Relaxed structures: PbS

Films of PbS with (001) faces were cut to different thicknesses. Each has the bulk's composition, and bare surfaces. The in-plane lattice was held at the bulk's, and all atoms relaxed.

The (001) surface of PbS (Fm-3m), 5.9 Å film, relaxed in PBEsol (VASP):
4
Lattice="4.1732 0 0 0 4.1732 0 0 0 15.9488" pbc="T T F"
Pb 2.087 1.901 6.574
S 0 3.988 6.713
S 2.087 1.901 9.236
Pb 0 3.988 9.375

The (001) surface of PbS (Fm-3m), 11.8 Å film, relaxed in PBEsol (VASP):
8
Lattice="4.1732 0 0 0 4.1732 0 0 0 21.8464" pbc="T T F"
Pb 2.087 1.901 6.549
S 0 3.988 6.615
S 2.087 1.901 9.27
Pb 0 3.988 9.35
Pb 2.087 1.901 12.497
S 0 3.988 12.577
S 2.087 1.901 15.232
Pb 0 3.988 15.297
